Crystal record: CaY2Au2ZnIn3 (Imm2)

CaY2Au2ZnIn3 was modelled from CaY2Au2AgIn3 (Amm2) by rearranging the Ca and Y atoms into a pattern of space group Imm2, then replacing Ag by Zn.

Method
r2SCAN: meta-GGA DFT, gave the structure
HSE06: hybrid DFT, relaxed for itself
PBEsol: plane-wave DFT, relaxed for itself

Computing times, on virtual CPUs of a shared AMD EPYC server
Method | k-points | One run
r2SCAN | 5×5×5 | 2.4 min on 2 CPUs
PBEsol | 5×5×5 | 2.3 min on 1 CPU
HSE06 | 5×5×5 | 96 s on 16 CPUs
One run is the wall time to compute the 18-atom cell from scratch, at fixed geometry with those k-points, plus any analysis of its bands, orbitals and charges, which differs between methods.

r2SCAN: This metal's shear constants change too much with the k-mesh or smearing to give. HSE06 tends to make a metal's bands too wide and its moments too large, so a GGA is often nearer to measurement. The density of states is a broadened average over interpolated bands, and can be 20% or more from the value at the Fermi level itself.

Structure
The crystal is orthorhombic (Imm2). Its primitive cell in extended XYZ format, in Å:
18
Lattice="7.9576 0 0 0 0 -7.7024 -3.9788 6.6815 3.8512" pbc="T T T"
Y 0 0 -7.684
Y 3.979 0 -7.7
Y 3.979 2.731 -2.999
Y 0 3.951 0.852
Ca 0 2.713 -2.979
Ca 3.979 3.968 0.872
Zn 0 0 -4.559
Zn 3.979 0 -4.59
In 2.017 0 -2.622
In 5.94 0 -2.622
In 1.98 1.7 -5.524
In 5.978 1.7 -5.524
In -1.999 4.982 -1.673
In 1.999 4.982 -1.673
Au 5.959 2.208 -0.7
Au 1.998 2.208 -0.7
Au 1.98 4.474 -4.551
Au -1.98 4.474 -4.551

Stability
At 0 K, PBEsol finds almost no stiffness against one strain.

Properties
Property | Method and value
Formation energy (eV/atom) | r2SCAN gives −0.741, HSE06 gives −0.699, PBEsol gives −0.679
Volume per atom (Å³) | r2SCAN gives 22.75, HSE06 gives 22.98, PBEsol gives 22.11
Density of states within 0.4 eV of E_F (states/eV per atom) | r2SCAN gives 0.39, HSE06 gives 0.34, PBEsol gives 0.42

It has no band gap in r2SCAN. It has none in HSE06 either.